Computed properties of CaSnMoO6 (P312)

The starting structure is that of PbAs2O6 (P-31m), with As replaced by equal parts of Sn and Mo and Pb replaced by Ca in one ordered arrangement.

VASP relaxed the cell in PBEsol, with PBE PAW potentials (O, Ca_sv, Mo_sv, Sn_d), a 520 eV cutoff, Gaussian smearing of 0.02 eV. That geometry also served for the hybrid HSE06@PBE (GPAW). A copy was also relaxed with the machine-learned potential SevenNet-0 and r2SCAN (VASP).

Computing times, on virtual CPUs of a shared server
Method | k-points | One run
PBEsol (VASP) | 6×6×5 | not given
r2SCAN (VASP) | 6×6×5 | not given
HSE06@PBE (GPAW) | 3×3×3 | 2.4 min on 2 CPUs
SevenNet-0 | n/a | under 1 s on 1 CPU
One run is the wall time to compute the 9-atom cell from scratch, at fixed geometry with those k-points, plus any analysis of its bands, orbitals and charges, which differs between methods.

data_CaSnMoO6
_symmetry_space_group_name_H-M 'P312'
_symmetry_Int_Tables_number 149
_cell_length_a 5.289
_cell_length_b 5.289
_cell_length_c 4.932
_cell_angle_alpha 90
_cell_angle_beta 90
_cell_angle_gamma 120
loop_
_atom_site_label
_atom_site_fract_x
_atom_site_fract_y
_atom_site_fract_z
O1 0.3533 0.0469 0.28
Ca1 0.3333 0.6667 0
Mo1 0.6667 0.3333 0.5
Sn1 0 0 0.5

Ca has 6 O at 2.40 Å; Sn has 6 O at 2.07 Å; Mo has 6 O at 1.93 Å.

At 0 K, PBEsol finds no imaginary vibration at the zone centre.

Band gap (eV): PBEsol gives 2.01, HSE06@PBE gives 3.82, r2SCAN gives 2.38
Formation energy (eV/atom): PBEsol gives −2.185, r2SCAN gives −2.330
Volume per atom (Å³): PBEsol gives 13.27, SevenNet-0 gives 13.80, r2SCAN gives 13.33
Mean static permittivity: PBEsol gives 25.4
Bulk modulus (GPa): SevenNet-0 gives 89
Harmonic-mean electron mass (m_e): r2SCAN gives 0.869
Long-wavelength refractive index: PBEsol gives 2.22

In PBEsol the gap is indirect; the valence edge is mainly O p; the conduction edge is mainly Mo d.